LuNbO4 (I41/amd)

This crystal was modelled from LuVO4 (I41/amd) by replacing V by Nb.

Method
The geometry is from PBEsol (VASP, 520 eV cutoff) under symmetry constraints. Single-point runs followed with the hybrid HSE06 (VASP). Values from the machine-learned potential PET-OMAD-S follow a separate relaxation.

Computing times, on virtual CPUs of a shared server
Method | k-points | One run
PBEsol (VASP) | 5×5×5 | 4.9 min on 1 CPU
r2SCAN+rVV10 (VASP) | 5×5×5 | 9.6 min on 2 CPUs
HSE06 (VASP) | 3×3×3 | 11 min on 6 CPUs
PET-OMAD-S | n/a | under 1 s on 1 CPU
One run is the wall time to compute the 12-atom cell from scratch, at fixed geometry with those k-points, plus any analysis of its bands, orbitals and charges, which differs between methods.

PBEsol (VASP): With the Lu_3 pseudopotential, Lu's bonds to O and F come out up to about 1% shorter than in all-electron runs with the same functional, and volumes up to 4% smaller.

Properties
Property | Method and value
Band gap (eV) | PBEsol gives 4.03, HSE06 gives 5.59
Formation energy (eV/atom) | PBEsol gives −3.191
Volume per atom (Å³) | PBEsol gives 13.65, PET-OMAD-S gives 14.11
Mean static permittivity | PBEsol gives 16.2
Bulk modulus (GPa) | PBEsol gives 148
Harmonic-mean electron mass (m_e) | PBEsol gives 0.996

In PBEsol the gap is direct; the valence edge is mainly O p; the conduction edge is mainly Nb d and Lu d.

Experiment
A sample of this composition has been made, with a cell that fits C2/c (Fulle et al., 2016).

Stability
At 0 K, PBEsol finds no imaginary vibration at the zone centre, though PET-OMAD-S finds it unstable, with imaginary vibration at the zone centre (down to 68i cm⁻¹).

Structure
The crystal is tetragonal (I41/amd). Its primitive cell in extended XYZ format, in Å:
12
Lattice="-3.5397 3.5397 3.2686 3.5397 -3.5397 3.2686 3.5397 3.5397 -3.2686" pbc="T T T"
O 4.925 0 0.424
O 3.54 2.155 -1.21
O 0 1.385 2.059
O 2.155 0 0.424
O 3.54 1.385 2.844
O 2.155 3.54 1.21
O 1.385 0 4.478
O 3.54 -1.385 2.844
Nb 0 0 3.269
Nb 3.54 0 1.634
Lu 0 3.54 1.634
Lu 0 0 0

Lu has 8 O at 2.20 to 2.48 Å; Nb has 4 O at 1.84 Å.